Be4Se3S (I4mm)

Be4Se3S was built from BeSe (P4/nmm) by replacing 25% of the Se by S in an ordered pattern.

Structure relaxed by HSE06+D3 in the program VASP. Also run on that structure: r2SCAN (GPAW). Relaxed separately: r2SCAN+D3(BJ) (our DFT code).

Computing times, on virtual CPUs of a shared AMD EPYC server
Method | k-points | One run
HSE06+D3 (VASP) | 3×3×3 | not given
r2SCAN+D3(BJ) (our DFT code) | 5×5×5 | 28 s on 1 CPU
r2SCAN (GPAW) | 5×5×5 | not given
HSE06+BSE (VASP) | 5×5×5 | not given
One run is the wall time to compute the 8-atom cell from scratch, at fixed geometry with those k-points, plus any analysis of its bands, orbitals and charges, which differs between methods. Semilocal runs correct the energies, forces and stresses of HSE06+D3 (VASP) for a coarse k-mesh, and a single run's time leaves them out. The time of a method with +BSE in its name includes its semilocal bands and screening, but not the run whose gap it borrows.

The formation energy's elemental references include the S8 molecule. HSE06+D3 (VASP): In tests on layered crystals, this functional mostly had a layer's own lattice within 1%, but put the layers 2 to 3% too far apart. The HSE06+D3 k-mesh is coarse, which can put its gap about 0.05 eV off.

data_Be4Se3S
_symmetry_space_group_name_H-M 'I4mm'
_symmetry_Int_Tables_number 107
_cell_length_a 5.039
_cell_length_b 5.039
_cell_length_c 11.385
_cell_angle_alpha 90
_cell_angle_beta 90
_cell_angle_gamma 90
loop_
_atom_site_label
_atom_site_fract_x
_atom_site_fract_y
_atom_site_fract_z
Be1 0.2531 0.2531 0.2518
S1 0 0 0.8553
Se1 0 0 0.3703
Se2 0 0.5 0.1335

Be has 1 S at 2.12 and 3 Se at 2.23 to 2.25 Å.

Property | Method and value
Band gap (eV) | HSE06+D3 gives 3.75, r2SCAN+D3(BJ) gives 3.31, r2SCAN gives 3.40
Formation energy (eV/atom) | r2SCAN+D3(BJ) gives −0.850
Volume per atom (Å³) | HSE06+D3 gives 18.07, r2SCAN+D3(BJ) gives 17.81
Harmonic-mean electron mass (m_e) | r2SCAN+D3(BJ) gives 0.445, r2SCAN gives 0.456
Harmonic-mean hole mass (m_e) | r2SCAN+D3(BJ) gives 0.52, r2SCAN gives 0.50

In HSE06+D3 the gap is direct in this ordered cell; the valence edge is mainly Se p. Excitons were added by the Bethe-Salpeter equation (HSE06+BSE, in VASP), on PBEsol bands moved rigidly to the gap of HSE06+D3. The equation's k-mesh and limited bands can put its refractive index 5% off, or 10% near the absorption edge. HSE06's gap is often 1 to 3 eV too narrow in a wide-gap crystal, and about 1 eV in a thin film, which puts the excitons too low by as much, and an index up to 15% too high. In HSE06+BSE, the mean refractive index at 589 nm is 2.48. The cohesive energies that follow leave out zero-point motion and spin-orbit coupling. Auxiliary-field quantum Monte Carlo (AFQMC, in our DFT code with VASP) gives a cohesive energy of 4.01 ± 0.05 eV/atom at the HSE06+D3 geometry, while PBEsol gives 4.30, r2SCAN gives 4.09, Hartree-Fock gives 2.77 and the RPA on Hartree-Fock's orbitals gives 3.83.

At 0 K, HSE06+D3 finds no imaginary vibration at the zone centre. Its HSE06+D3 energy of mixing from BeSe and BeS in the P4/nmm structure is +3 meV/atom.